Li2SrAsP (I4mm)

Li2SrAsP was modelled from Li2BaAs2 (I4/mmm) by replacing 50% of the As by P in an ordered pattern, then replacing Ba by Sr.

How was it computed?
We optimised the atoms and lattice with plane-wave r2SCAN in VASP, keeping the symmetry. We then ran the hybrid HSE06 (VASP) on the result. For comparison we relaxed it with PBEsol (GPAW) and the machine-learned potential PET-MAD-S 1.6.

Computing times, on virtual CPUs of a shared Intel Xeon server
Method | k-points | One run
r2SCAN (VASP) | 9×9×9 | not given
r2SCAN (GPAW) | 9×9×9 | 2.6 min on 2 CPUs
PBEsol (GPAW) | 9×9×9 | 83 s on 2 CPUs
SCAN (GPAW) | 9×9×9 | 5.3 min on 2 CPUs
SCAN+rVV10 (VASP) | 9×9×9 | not given
HSE06 (VASP) | 8×8×8 | not given
SCAN0 (VASP) | 4×4×4 | not given
PET-MAD-S 1.6 | n/a | under 1 s on 1 CPU
One run is the wall time to compute the 5-atom cell from scratch, at fixed geometry with those k-points, plus any analysis of its bands, orbitals and charges, which differs between methods. HSE06 (VASP) takes its exact exchange from every second k-point along each axis. Semilocal runs correct the energies, forces and stresses of SCAN0 (VASP) for a coarse k-mesh, and a single run's time leaves them out.

The formation energy's elemental references include orthorhombic P.

Where are the atoms?
The crystal is tetragonal (I4mm). Its primitive cell in fractional coordinates:
a, b, c = 4.289, 4.289, 6.097 Å; α, β, γ = 110.59°, 110.59°, 90°
Li 0.2477 0.7477 0.4953
Li 0.7477 0.2477 0.4953
P 0.6153 0.6153 0.2305
As 0.3873 0.3873 0.7746
Sr 0.0021 0.0021 0.0042

What does the calculation predict?
Property | Method and value
Band gap (eV) | r2SCAN gives 0.14, HSE06 gives 0.43, PBEsol gives 0.00
Formation energy (eV/atom) | r2SCAN gives −0.995, PBEsol gives −0.844, PET-MAD-S 1.6 gives −1.026
Volume per atom (Å³) | r2SCAN gives 19.46, PBEsol gives 19.16, PET-MAD-S 1.6 gives 19.46
Bulk modulus (GPa) | PET-MAD-S 1.6 gives 46

SCAN0 typically makes a semiconductor's gap 0.7 eV too wide. The hybrid SCAN0 in the program VASP disagrees on the band gap, giving 1.32 eV.

What is known of its stability?
At 0 K, PET-MAD-S 1.6 finds no imaginary vibration in a supercell of 40 atoms.